Relaxed structures: Ta2Cr

In Ta2Cr, one Cr atom in 9 was replaced by Ti or Sb. All runs used one cell of 27 atoms, in which the atoms and the lattice relaxed.

Ta2Cr (I4/mmm), relaxed in HISS:
{"group": "I4/mmm", "cell": {"a": 3.109, "c": 9.826}, "sites": [["Cr", "2a", 0, 0, 0], ["Ta", "4e", 0, 0, 0.3494]]}

Ti substituting for Cr in Ta2Cr (I4/mmm), 1 in 9, relaxed in r2SCAN:
{"group": "I4/mmm", "cell": {"a": 9.425, "c": 9.742}, "sites": [["Cr", "8h", 0.1665, 0.1665, 0.5], ["Cr", "8i", 0, 0.332, 0], ["Ta", "4e", 0, 0, 0.3435], ["Ta", "16m", 0.1707, 0.1707, 0.1559], ["Ta", "16n", 0, 0.3336, 0.346], ["Ti", "2a", 0, 0, 0]]}

Ti substituting for Cr in Ta2Cr (I4/mmm), 1 in 9, relaxed in PBEsol:
{"group": "I4/mmm", "cell": {"a": 9.362, "c": 9.657}, "sites": [["Cr", "8h", 0.1665, 0.1665, 0.5], ["Cr", "8i", 0, 0.3327, 0], ["Ta", "4e", 0, 0, 0.3433], ["Ta", "16m", 0.1701, 0.1701, 0.1569], ["Ta", "16n", 0, 0.3336, 0.3451], ["Ti", "2a", 0, 0, 0]]}

Ti substituting for Cr in Ta2Cr (I4/mmm), 1 in 9, relaxed in r2SCAN+rVV10:
{"group": "I4/mmm", "cell": {"a": 9.398, "c": 9.713}, "sites": [["Cr", "8h", 0.1665, 0.1665, 0.5], ["Cr", "8i", 0, 0.3321, 0], ["Ta", "4e", 0, 0, 0.3435], ["Ta", "16m", 0.1706, 0.1706, 0.156], ["Ta", "16n", 0, 0.3336, 0.3459], ["Ti", "2a", 0, 0, 0]]}

Ti substituting for Cr in Ta2Cr (I4/mmm), 1 in 9, relaxed in HSE06:
{"group": "I4/mmm", "cell": {"a": 9.427, "c": 9.756}, "sites": [["Cr", "8h", 0.1661, 0.1661, 0.5], ["Cr", "8i", 0, 0.3323, 0], ["Ta", "4e", 0, 0, 0.3445], ["Ta", "16m", 0.1724, 0.1724, 0.1526], ["Ta", "16n", 0, 0.3339, 0.3479], ["Ti", "2a", 0, 0, 0]]}

Ti substituting for Cr in Ta2Cr (I4/mmm), 1 in 9, relaxed in HISS:
{"group": "I4/mmm", "cell": {"a": 9.428, "c": 9.769}, "sites": [["Cr", "8h", 0.1658, 0.1658, 0.5], ["Cr", "8i", 0, 0.3329, 0], ["Ta", "4e", 0, 0, 0.3455], ["Ta", "16m", 0.1737, 0.1737, 0.1509], ["Ta", "16n", 0, 0.3341, 0.3489], ["Ti", "2a", 0, 0, 0]]}

Sb substituting for Cr in Ta2Cr (I4/mmm), 1 in 9, relaxed in r2SCAN:
{"group": "I4/mmm", "cell": {"a": 9.457, "c": 9.803}, "sites": [["Cr", "8h", 0.1662, 0.1662, 0.5], ["Cr", "8i", 0, 0.3308, 0], ["Sb", "2a", 0, 0, 0], ["Ta", "4e", 0, 0, 0.3438], ["Ta", "16m", 0.1731, 0.1731, 0.1575], ["Ta", "16n", 0, 0.3339, 0.3462]]}

Sb substituting for Cr in Ta2Cr (I4/mmm), 1 in 9, relaxed in PBEsol:
{"group": "I4/mmm", "cell": {"a": 9.412, "c": 9.688}, "sites": [["Cr", "8h", 0.1659, 0.1659, 0.5], ["Cr", "8i", 0, 0.3329, 0], ["Sb", "2a", 0, 0, 0], ["Ta", "4e", 0, 0, 0.3428], ["Ta", "16m", 0.1728, 0.1728, 0.158], ["Ta", "16n", 0, 0.3336, 0.3448]]}

Sb substituting for Cr in Ta2Cr (I4/mmm), 1 in 9, relaxed in r2SCAN+rVV10:
{"group": "I4/mmm", "cell": {"a": 9.433, "c": 9.769}, "sites": [["Cr", "8h", 0.1661, 0.1661, 0.5], ["Cr", "8i", 0, 0.331, 0], ["Sb", "2a", 0, 0, 0], ["Ta", "4e", 0, 0, 0.3436], ["Ta", "16m", 0.173, 0.173, 0.1576], ["Ta", "16n", 0, 0.3339, 0.346]]}

Sb substituting for Cr in Ta2Cr (I4/mmm), 1 in 9, relaxed in HSE06:
{"group": "I4/mmm", "cell": {"a": 9.429, "c": 9.871}, "sites": [["Cr", "8h", 0.1665, 0.1665, 0.5], ["Cr", "8i", 0, 0.3293, 0], ["Sb", "2a", 0, 0, 0], ["Ta", "4e", 0, 0, 0.3461], ["Ta", "16m", 0.1738, 0.1738, 0.1561], ["Ta", "16n", 0, 0.334, 0.3486]]}

Sb substituting for Cr in Ta2Cr (I4/mmm), 1 in 9, relaxed in HISS:
{"group": "I4/mmm", "cell": {"a": 9.418, "c": 9.884}, "sites": [["Cr", "8h", 0.1666, 0.1666, 0.5], ["Cr", "8i", 0, 0.3287, 0], ["Sb", "2a", 0, 0, 0], ["Ta", "4e", 0, 0, 0.3474], ["Ta", "16m", 0.1741, 0.1741, 0.1557], ["Ta", "16n", 0, 0.3341, 0.3495]]}
